Relaxed structures: BN

In a sheet of BN, a fraction x of the N atoms was replaced by P. Every composition used one cell of 12 atoms with 6 of these sites, and the atoms and the in-plane lattice relaxed.

A sheet of BN, relaxed in PBEsol (VASP):
12
Lattice="5.0099 0 0 -1.2525 6.5079 0 0 0 13.003" pbc="T T F"
B 0 0 6.501
B 2.505 0 6.501
N 0 1.446 6.501
N 2.505 1.446 6.501
B 1.252 2.169 6.501
B 3.757 2.169 6.501
N 1.252 3.615 6.501
N 3.757 3.615 6.501
B 0 4.339 6.501
B 2.505 4.339 6.501
N 0 5.785 6.501
N 2.505 5.785 6.501

A sheet of B6PN5, unstable to distortion according to a learned potential, relaxed in PBEsol (VASP):
12
Lattice="5.2534 0.0003 0 -1.3129 6.8296 0 0 0 13.0001" pbc="T T F"
P -0.001 1.503 6.5
N 2.628 1.524 6.5
B 1.485 2.396 6.5
B 3.769 2.417 6.5
N 1.355 3.842 6.5
N 3.897 3.875 6.5
B 0.024 4.519 6.5
B 2.603 4.595 6.5
N 0.042 5.985 6.5
N 2.585 6.033 6.5
B 3.948 6.575 6.5
B 1.309 6.822 6.5

A sheet of B2PN, relaxed in PBEsol (VASP):
12
Lattice="5.7723 -0.0762 0 -1.5421 7.4032 0 0 0 13.0001" pbc="T T F"
B 2.71 0.063 6.5
N 2.863 1.603 6.5
P -0.039 1.651 6.5
B 1.604 2.33 6.5
B 4.12 2.506 6.5
N 4.273 4.046 6.5
P 1.371 4.093 6.5
B 3.014 4.773 6.5
B -0.242 5.024 6.5
P 2.781 6.535 6.5
N -0.089 6.564 6.5
B -1.348 7.291 6.5

A sheet of B2PN, relaxed in r2SCAN (our DFT code):
12
Lattice="5.7718 -0.0703 0 -1.5342 7.41 0 0 0 13.0001" pbc="T T F"
B 2.712 0.065 6.5
N 2.861 1.61 6.5
P -0.033 1.65 6.5
B 1.604 2.336 6.5
B 4.124 2.512 6.5
P 1.379 4.097 6.5
N 4.274 4.057 6.5
B 3.017 4.783 6.5
B -0.235 5.029 6.5
P 2.792 6.544 6.5
N -0.085 6.573 6.5
B -1.343 7.299 6.5

A sheet of B2PN, relaxed in LDA (CP2K):
12
Lattice="5.7304 -0.0738 0 -1.5284 7.3517 0 0 0 13.0001" pbc="T T F"
B 2.692 0.063 6.5
P -0.037 1.639 6.5
N 2.843 1.593 6.5
B 1.591 2.316 6.5
B 4.093 2.489 6.5
N 4.244 4.019 6.5
P 1.363 4.065 6.5
B 2.991 4.742 6.5
B -0.237 4.989 6.5
N -0.086 6.519 6.5
P 2.764 6.491 6.5
B -1.338 7.242 6.5

A sheet of B6P5N, relaxed in PBEsol (VASP):
12
Lattice="6.1841 -0.0021 0 -1.5488 8.0189 0 0 0 13.0001" pbc="T T F"
B 6.149 0.068 6.5
P 3.156 1.802 6.5
P -0.052 1.889 6.5
B 1.569 2.661 6.5
B 4.629 2.968 6.5
P 1.548 4.465 6.5
N 4.633 4.455 6.5
B -0.238 5.213 6.5
B 3.322 5.19 6.5
P 3.14 7.032 6.5
P -0.063 7.082 6.5
B 1.564 7.948 6.5

A sheet of B6P5N, relaxed in PBE (our DFT code):
12
Lattice="6.2094 -0.0017 0 -1.5546 8.0506 0 0 0 13.0001" pbc="T T F"
B 6.175 0.067 6.5
P 3.167 1.811 6.5
P -0.051 1.895 6.5
B 1.574 2.671 6.5
B 4.649 2.979 6.5
P 1.555 4.48 6.5
N 4.652 4.473 6.5
B -0.238 5.234 6.5
B 3.335 5.212 6.5
P -0.062 7.111 6.5
P 3.153 7.062 6.5
B 1.571 7.981 6.5

A sheet of BP, relaxed in PBEsol (VASP):
12
Lattice="6.4013 0.0002 0 -1.6 8.3152 0 0 0 13.0001" pbc="T T F"
B 0 0 6.5
B 3.201 0 6.5
P 0 1.848 6.5
P 3.201 1.848 6.5
B 1.6 2.772 6.5
B 4.801 2.772 6.5
P 1.6 4.62 6.5
P 4.801 4.62 6.5
B 0 5.544 6.5
B 3.201 5.544 6.5
P 0 7.391 6.5
P 3.201 7.391 6.5
